Relaxed structures: Na3Mn2SbO6

In Na3Mn2SbO6, every Sb atom was replaced by As or Bi. Each began in the structure of Na3Mn2SbO6, and the atoms and the lattice relaxed within its symmetry.

Na3Mn2SbO6 (C2/m), spin-polarized, relaxed in HSE06 (VASP):
{"group": "C2/m", "cell": {"a": 5.499, "b": 9.493, "c": 5.719, "beta": 109.04}, "sites": [["Mn", "4h", 0, 0.1663, 0.5], ["Na", "2a", 0, 0, 0], ["Na", "4g", 0, 0.3294, 0], ["O", "4i", 0.2352, 0.5, 0.2959], ["O", "8j", 0.2214, 0.3474, 0.7083], ["Sb", "2d", 0, 0.5, 0.5]]}

Na3Mn2SbO6 (C2/m), spin-polarized, relaxed in PBEsol (VASP):
{"group": "C2/m", "cell": {"a": 5.479, "b": 9.452, "c": 5.702, "beta": 108.96}, "sites": [["Mn", "4h", 0, 0.1661, 0.5], ["Na", "2a", 0, 0, 0], ["Na", "4g", 0, 0.3279, 0], ["O", "4i", 0.2394, 0.5, 0.2944], ["O", "8j", 0.2238, 0.345, 0.7089], ["Sb", "2d", 0, 0.5, 0.5]]}

Na3Mn2SbO6 (C2/m), spin-polarized, relaxed in r2SCAN (VASP):
{"group": "C2/m", "cell": {"a": 5.486, "b": 9.47, "c": 5.676, "beta": 109.14}, "sites": [["Mn", "4h", 0, 0.1662, 0.5], ["Na", "2a", 0, 0, 0], ["Na", "4g", 0, 0.3277, 0], ["O", "4i", 0.2359, 0.5, 0.2933], ["O", "8j", 0.2231, 0.3465, 0.7104], ["Sb", "2d", 0, 0.5, 0.5]]}

Na3Mn2AsO6 (C2/m), spin-polarized, relaxed in PBEsol (VASP):
{"group": "C2/m", "cell": {"a": 5.359, "b": 9.238, "c": 5.634, "beta": 109.04}, "sites": [["As", "2d", 0, 0.5, 0.5], ["Mn", "4h", 0, 0.1665, 0.5], ["Na", "2a", 0, 0, 0], ["Na", "4g", 0, 0.3305, 0], ["O", "4i", 0.2256, 0.5, 0.3042], ["O", "8j", 0.2136, 0.3527, 0.7018]]}

Na3Mn2AsO6 (C2/m), spin-polarized, relaxed in r2SCAN (VASP):
{"group": "C2/m", "cell": {"a": 5.365, "b": 9.258, "c": 5.603, "beta": 109.17}, "sites": [["As", "2d", 0, 0.5, 0.5], ["Mn", "4h", 0, 0.1666, 0.5], ["Na", "2a", 0, 0, 0], ["Na", "4g", 0, 0.3309, 0], ["O", "4i", 0.222, 0.5, 0.3034], ["O", "8j", 0.2127, 0.3543, 0.7029]]}

Na3Mn2BiO6 (started in C2), spin-polarized, relaxed in PBEsol (VASP):
{"group": "C2/m", "cell": {"a": 5.807, "b": 9.283, "c": 5.845, "beta": 111.76}, "sites": [["Bi", "2d", 0, 0.5, 0.5], ["Mn", "4h", 0, 0.164, 0.5], ["Na", "2a", 0, 0, 0], ["Na", "4g", 0, 0.3301, 0], ["O", "4i", 0.1921, 0, 0.6959], ["O", "8j", 0.2142, 0.3044, 0.7134]]}

Na3Mn2AsO6 (C2/m), held on the lattice of Na3Mn2SbO6, spin-polarized, relaxed in HSE06 (VASP):
{"group": "C2/m", "cell": {"a": 5.499, "b": 9.493, "c": 5.719, "beta": 109.04}, "sites": [["As", "2d", 0, 0.5, 0.5], ["Mn", "4h", 0, 0.1671, 0.5], ["Na", "2a", 0, 0, 0], ["Na", "4g", 0, 0.3373, 0], ["O", "4i", 0.2215, 0.5, 0.3108], ["O", "8j", 0.207, 0.3569, 0.6971]]}

Na3Mn2AsO6 (C2/m), held on the lattice of Na3Mn2SbO6, spin-polarized, relaxed in PBEsol (VASP):
{"group": "C2/m", "cell": {"a": 5.479, "b": 9.452, "c": 5.702, "beta": 108.96}, "sites": [["As", "2d", 0, 0.5, 0.5], ["Mn", "4h", 0, 0.1669, 0.5], ["Na", "2a", 0, 0, 0], ["Na", "4g", 0, 0.3341, 0], ["O", "4i", 0.2265, 0.5, 0.3088], ["O", "8j", 0.2102, 0.3539, 0.6982]]}

Na3Mn2AsO6 (C2/m), held on the lattice of Na3Mn2SbO6, spin-polarized, relaxed in r2SCAN (VASP):
{"group": "C2/m", "cell": {"a": 5.486, "b": 9.471, "c": 5.675, "beta": 109.14}, "sites": [["As", "2d", 0, 0.5, 0.5], ["Mn", "4h", 0, 0.1669, 0.5], ["Na", "2a", 0, 0, 0], ["Na", "4g", 0, 0.3348, 0], ["O", "4i", 0.2226, 0.5, 0.3079], ["O", "8j", 0.2094, 0.3555, 0.6994]]}
